Relaxed structures: Mg2Ge2P3As

The Mg and Ge atoms of Mg2Ge2P3As were arranged in different patterns on the sites that they share. All patterns used one cell of 16 atoms with 8 of these sites, and the atoms and the lattice relaxed.

Mg2Ge2P3As (C2), relaxed in r2SCAN:
{"group": "C2", "cell": {"a": 12.173, "b": 5.794, "c": 5.833, "beta": 118.17}, "sites": [["As", "2b", 0, 0.7192, 0.5], ["Ge", "4c", 0.1265, 0.4884, 0.8813], ["Mg", "4c", 0.1291, 0.0001, 0.3717], ["P", "2a", 0, 0.271, 0], ["P", "4c", 0.2497, 0.241, 0.7818]]}

Mg2Ge2P3As (C2), P1 order with 67% unlike pairs, relaxed in r2SCAN:
{"group": "C2", "cell": {"a": 12.173, "b": 5.794, "c": 5.834, "beta": 118.17}, "sites": [["As", "2a", 0, 0.0244, 0], ["Ge", "4c", 0.1265, 0.2552, 0.3813], ["Mg", "4c", 0.1291, 0.7436, 0.8717], ["P", "2b", 0, 0.4727, 0.5], ["P", "4c", 0.2497, 0.5027, 0.2818]]}

Mg2Ge2P3As (started in C2), P1 order with 67% unlike pairs, relaxed in PBEsol:
16
Lattice="6.0786 -2.9437 -0.1482 3.4223 2.8974 4.9996 -2.6126 -5.8417 5.1706" pbc="T T T"
Ge 4.206 -2.948 0.556
P 4.827 -1.521 2.29
Mg 2.876 -0.103 3.051
P 1.051 -1.698 3.81
Mg 5.354 -2.938 4.316
Mg -0.702 -5.836 4.476
As 3.389 -4.442 5.134
As 3.367 1.4 5.123
Ge 1.571 -2.948 5.715
P 5.81 -1.344 6.24
P -0.247 -4.241 6.399
Ge 3.983 -5.935 6.947
Ge 3.961 -0.094 6.936
P 2.192 -1.521 7.45
Mg 6.32 -3.047 8.062
P 4.495 -4.642 8.821

Mg2Ge2P3As (Pm), P1 order with 58% unlike pairs, relaxed in PBEsol:
{"group": "Pm", "cell": {"a": 6.831, "b": 8.109, "c": 6.872, "beta": 106.73}, "sites": [["As", "1a", 0.383, 0, 0.3682], ["As", "1b", 0.882, 0.5, 0.8952], ["Ge", "1a", 0.4758, 0, 0.7216], ["Ge", "1b", 0.0281, 0.5, 0.2818], ["Ge", "2c", 0.0034, 0.2442, 0.7406], ["Mg", "1a", 0.9976, 0, 0.2551], ["Mg", "1b", 0.4709, 0.5, 0.7359], ["Mg", "2c", 0.5001, 0.2576, 0.2441], ["P", "1a", 0.8518, 0, 0.8559], ["P", "1b", 0.3687, 0.5, 0.3657], ["P", "2c", 0.3605, 0.2316, 0.8642], ["P", "2c", 0.8817, 0.2662, 0.386]]}

Mg2Ge2P3As (Amm2), P1 order with 50% unlike pairs, relaxed in PBEsol:
{"group": "Amm2", "cell": {"a": 8.214, "b": 7.913, "c": 11.309}, "sites": [["As", "2a", 0, 0, 0.374], ["As", "2b", 0.5, 0, 0.8568], ["Ge", "4c", 0.2399, 0, 0.7399], ["Ge", "4d", 0, 0.2357, 0.5073], ["Mg", "4c", 0.253, 0, 0.2501], ["Mg", "4e", 0.5, 0.2257, 0.4981], ["P", "2a", 0, 0, 0.8817], ["P", "2b", 0.5, 0, 0.3565], ["P", "8f", 0.235, 0.2435, 0.6223]]}
